Computed properties of TlAl2P3 (I-4m2)

This crystal was built from TlIn2P3 (I-4m2; itself made from InP by substitution) by replacing In by Al.

Structure relaxed by PBE in the program VASP. Also run on that structure: the hybrid HSE03 (VASP). Relaxed separately: the machine-learned potential PET-OMat-S and LDA (GPAW).

Computing times, on virtual CPUs of a shared server
Method | k-points | One run
PBE (VASP) | 6×6×6 | not given
LDA (GPAW) | 6×6×6 | 3.6 min on 2 CPUs
HSE03 (VASP) | 4×4×4 | not given
PET-OMat-S | n/a | under 1 s on 1 CPU
One run is the wall time to compute the 6-atom cell from scratch, at fixed geometry with those k-points, plus any analysis of its bands, orbitals and charges, which differs between methods.

Spin-orbit coupling is left out of the properties listed below, though the crystal holds Tl. The formation energy's elemental references include orthorhombic P.

Tetragonal, I-4m2 (No. 119), with a = 4.019 Å, c = 17.120 Å
P 4f (1/2, 0, 0.0963), 2c (0, 1/2, 1/4)
Al 4e (0, 0, 0.3279)
Tl 2a (0, 0, 0)

Al has 4 P at 2.39 to 2.41 Å; Tl has 4 P at 2.60 Å.

Property | Method and value
Band gap (eV) | PBE gives 1.04, HSE03 gives 1.59, LDA gives 1.13
Formation energy (eV/atom) | PBE gives −0.321, PET-OMat-S gives −0.327, LDA gives −0.328
Volume per atom (Å³) | PBE gives 23.05, PET-OMat-S gives 23.02, LDA gives 21.88
Bulk modulus (GPa) | PBE gives 70, PET-OMat-S gives 69
Harmonic-mean electron mass (m_e) | PBE gives 0.114
Harmonic-mean hole mass (m_e) | PBE gives 0.22
Shear modulus (GPa) | PBE gives 38, PET-OMat-S gives 37
Debye temperature from elasticity (K) | PBE gives 350, PET-OMat-S gives 346
Highest TO phonon at Γ (cm⁻¹) | PBE gives 411, PET-OMat-S gives 411

In PBE the gap is direct; the valence edge is mainly P p; the conduction edge is mainly P s and Tl s.

At 0 K, PBE finds no imaginary vibration at the zone centre.